Relaxed structures: MoCl6

In MoCl6, every Mo atom was replaced by S, Cr or W. Each began in the structure of MoCl6, and the atoms and the lattice relaxed within its symmetry.

MoCl6 (Im-3m), unstable to distortion according to a learned potential, relaxed in LDA (SIESTA):
{"group": "Im-3m", "cell": {"a": 7.543}, "sites": [["Cl", "12e", 0, 0, 0.3015], ["Mo", "2a", 0, 0, 0]]}

SCl6 (Im-3m), unstable to distortion according to a learned potential, relaxed in rev-vdW-DF2 (VASP):
{"group": "Im-3m", "cell": {"a": 7.071}, "sites": [["Cl", "12e", 0, 0, 0.3144], ["S", "2a", 0, 0, 0]]}

SCl6 (Im-3m), unstable to distortion according to a learned potential, relaxed in LDA (SIESTA):
{"group": "Im-3m", "cell": {"a": 6.923}, "sites": [["Cl", "12e", 0, 0, 0.3208], ["S", "2a", 0, 0, 0]]}

WCl6 (Im-3m), unstable to distortion according to a learned potential, relaxed in r2SCAN+rVV10 (VASP):
{"group": "Im-3m", "cell": {"a": 7.805}, "sites": [["Cl", "12e", 0, 0, 0.2933], ["W", "2a", 0, 0, 0]]}

WCl6 (Im-3m), unstable to distortion according to a learned potential, relaxed in rev-vdW-DF2 (VASP):
{"group": "Im-3m", "cell": {"a": 7.824}, "sites": [["Cl", "12e", 0, 0, 0.2938], ["W", "2a", 0, 0, 0]]}

CrCl6 (Im-3m), held on the lattice of MoCl6, spin-polarized, relaxed in r2SCAN+rVV10 (VASP):
{"group": "Im-3m", "cell": {"a": 7.78}, "sites": [["Cl", "12e", 0, 0, 0.2868], ["Cr", "2a", 0, 0, 0]]}

CrCl6 (Im-3m), held on the lattice of MoCl6, spin-polarized, relaxed in rev-vdW-DF2 (VASP) (doubtful):
{"group": "Im-3m", "cell": {"a": 7.801}, "sites": [["Cl", "12e", 0, 0, 0.2853], ["Cr", "2a", 0, 0, 0]]}
